Crystal record: EuGaBi4 (Pnma)

The starting structure is that of KGaSb4 (Pnma), with K replaced by Eu, and Sb replaced by Bi.

VASP relaxed the atoms and the lattice in PBE+U, with PBE PAW potentials (Ga_d, Eu, Bi), a 520 eV cutoff, Gaussian smearing of 0.1 eV, U = 6 eV on Eu f and 3×6×2 k-points along the computed cell's own vectors. The spins are collinear and spin–orbit coupling is left out, so no moment has an orbital part. An atom's moment is the part within a sphere round it, so the atoms' moments needn't add up to the cell's. In a test, a search of spin orders like the one below ended with antiparallel spins for three in four known antiferromagnets, and with parallel ones for seven in eight ferromagnets.

Computing times, on virtual CPUs of a shared Intel Xeon server
Method | k-points | Work | Runs | Total CPU time
PBE+U (VASP) | 3×6×2 | 1 cell of 24 atoms, relaxed | 7 | 44 h
A total includes any relaxation, mostly from another method's geometry, and further runs for band edges, spin states, other properties or references, whose cells and meshes can differ.

The atoms moved far, or the cell changed much in shape, as it relaxed. So its bonds may not be those of the starting structure. The PBE+U formation energy is against the pure elements, each relaxed by the same method, and has no fitted corrections. In a test on known compounds, such values lay typically 0.05 eV per atom from measured enthalpies, and over 0.18 in one case of ten. It doesn't show whether the crystal is stable against other compounds.

The crystal is orthorhombic, Pnma (No. 62), with a = 10.293 Å, b = 4.572 Å, c = 17.078 Å. These and the sites are of the conventional cell, and the computed one has 24 atoms.

Element | Site | Position | Spin moment in PBE+U (μB)
Ga | 4c | 0.2430, 3/4, 0.3829 | 0.00
Eu | 4c | 0.2603, 1/4, 0.0754 | 6.76
Bi | 4c | 0.1014, 1/4, 0.4345 | 0.00
Bi | 4c | 0.1882, 1/4, 0.7261 | 0.00
Bi | 4c | 0.0060, 3/4, 0.0655 | 0.00
Bi | 4c | 0.0256, 1/4, 0.2528 | 0.02

Property | Method and value
Net spin moment of the 24-atom cell | PBE+U gives 28.80 μB
Formation energy | PBE+U gives −0.252 eV/atom
Volume | PBE+U gives 33.49 Å³ per atom

In PBE+U the state given has parallel spins, and no gap or one of under 0.1 eV. Its spins started with sizes of 7 μB on Eu. The crystal was first relaxed from a start with parallel spins, and two other patterns of signs were then tried at that geometry. The first state is the one given. The nearest other had antiparallel spins that cancel, and lay within 1 meV per atom of Eu of it, above or below. So small a difference leaves the true order open. The relaxation kept the symmetry of the atoms and their starting spins. Any distortions of under 0.02 Å were then averaged out.